Computed properties of LiLaNBr (R3m)

The starting structure is a calculated one from the Alexandria database (agm005191636).

Method
The geometry is from PBEsol (VASP, 520 eV cutoff) under symmetry constraints. Single-point runs followed with the hybrid HSE06 (VASP).

Computing times, on virtual CPUs of a shared Intel Xeon server
Method | k-points | One run
PBEsol (VASP) | 8×8×8 | 60 s on 1 CPU
r2SCAN (VASP) | 8×8×8 | 2.3 min on 1 CPU
MGGAC (VASP) | 8×8×8 | 2.6 min on 1 CPU
r2SCAN0 (VASP) | 5×5×5 | 2.8 min on 8 CPUs
HSE06 (VASP) | 4×4×4 | 3.5 min on 4 CPUs
RPA@r2SCAN (VASP) | n/a | 46 min on 16 CPUs
One run is the wall time to compute the 4-atom cell from scratch, at fixed geometry with those k-points, plus any analysis of its bands, orbitals and charges, which differs between methods. Semilocal runs correct the energies, forces and stresses of HSE06 (VASP) for a coarse k-mesh, and a single run's time leaves them out. The RPA's time for a cell covers about twenty starts of its program, on the primitive cell and several k-meshes, which count as one run.

The formation energy's elemental references include the Br2 molecule. For the thermal conductivity, force constants were fitted to randomly displaced supercells, with k-meshes of their own, for the phonons' Boltzmann equation with three-phonon, four-phonon and isotope scattering. The crystal is perfect, ordered and at its 0 K volume, and conduction and scattering by electrons are left out. With PBEsol, half of about 90 measured crystals came within a fifth and nine in ten within a factor of 1.7, not counting the softest and most anharmonic, for which no value is given. Heat that tunnels between modes is added, by Wigner's formula. A learned potential lacks long-range dipole forces, and is typically 10 to 25% from DFT. The HSE06 k-mesh is coarse, which can put its gap about 0.05 eV off.

Structure
The crystal is trigonal (R3m). Its primitive cell in POSCAR format:
LiLaNBr
1.0
3.8431 0 0
-1.9216 -3.3282 0
0 2.2188 -6.5339
Li N Br La
1 1 1 1
Direct
0.0001 0.0001 0.0002
0.0973 0.1947 0.292
0.2674 0.5349 0.8023
0.4671 0.9342 0.4012

Properties
Band gap (eV): PBEsol gives 1.99, HSE06 gives 3.19
Formation energy (eV/atom): PBEsol gives −1.479
Volume per atom (Å³): PBEsol gives 20.89
Mean lattice thermal conductivity at 300 K (W/(m K)): PBEsol gives 3.55

In PBEsol the gap is indirect; the valence edge is mainly N p. The machine-learned potential PET-OMAD-S+D3(BJ) disagrees on the mean lattice thermal conductivity at 300 K, giving 2.18 W/(m K). r2SCAN0 typically makes a semiconductor's gap 0.7 eV too wide. The hybrid r2SCAN0 in the program VASP disagrees on the band gap, giving 4.15 eV.

Stability
At 0 K, PBEsol finds no imaginary vibration at the zone centre, though the machine-learned potential PET-OMAD-S+D3(BJ) finds almost no stiffness against one strain. The RPA's numerical error is about 5 meV per atom in a crystal with a clear gap and 15 in one without, or at times three times that, so it doesn't resolve smaller differences. In RPA@r2SCAN (VASP), at the PBEsol geometry and so with some strain energy, this crystal's formation energy from the elements is −1.491 eV/atom.